Monoclinic Li2GaAlO4 from first principles

The starting structure is that of LiGaO2 (Pna2_1), with half of the Ga replaced by Al in one ordered arrangement.

How was it computed?
The geometry is from PBEsol (VASP, 520 eV cutoff) under symmetry constraints. Single-point runs followed with the hybrid HSE06@PBE (GPAW). Values from the machine-learned potential MACE-MPA-0+D3(BJ) follow a separate relaxation.

Computing times, on virtual CPUs of a shared server
Method | k-points | One run
PBEsol (VASP) | 6×5×5 | not given
HSE06@PBE (GPAW) | 3×3×3 | 2.3 min on 4 CPUs
MACE-MPA-0+D3(BJ) | n/a | under 1 s on 1 CPU
One run is the wall time to compute the 16-atom cell from scratch, at fixed geometry with those k-points, plus any analysis of its bands, orbitals and charges, which differs between methods.

Where are the atoms?
The crystal is monoclinic (Pc). Its primitive cell in POSCAR format:
Li2GaAlO4
1.0
4.9544 0 -0.0001
0 6.3306 0
0.0007 0 5.3327
Li O Al Ga
4 8 2 2
Direct
0.9998 0.8776 0.5836
0.4983 0.3712 0.919
0.9998 0.1224 0.0836
0.4983 0.6288 0.419
0.3782 0.6444 0.0596
0.3782 0.3556 0.5596
0.8624 0.8641 0.9286
0.8624 0.1359 0.4286
0.8978 0.6161 0.4111
0.4013 0.8999 0.6004
0.4013 0.1001 0.1004
0.8978 0.3839 0.9111
0.5039 0.1213 0.4181
0.5039 0.8787 0.9181
0.0045 0.3736 0.5795
0.0045 0.6264 0.0795

What is known of its stability?
At 0 K, MACE-MPA-0+D3(BJ) finds no imaginary vibration in a supercell of 64 atoms.

What does the calculation predict?
Property | Method and value
Band gap (eV) | PBEsol gives 4.04, HSE06@PBE gives 5.86
Formation energy (eV/atom) | PBEsol gives −2.450, MACE-MPA-0+D3(BJ) gives −2.581
Volume per atom (Å³) | PBEsol gives 10.45, MACE-MPA-0+D3(BJ) gives 10.57
Bulk modulus (GPa) | MACE-MPA-0+D3(BJ) gives 96
Harmonic-mean electron mass (m_e) | PBEsol gives 0.442

In PBEsol the gap is direct; the valence edge is mainly O p.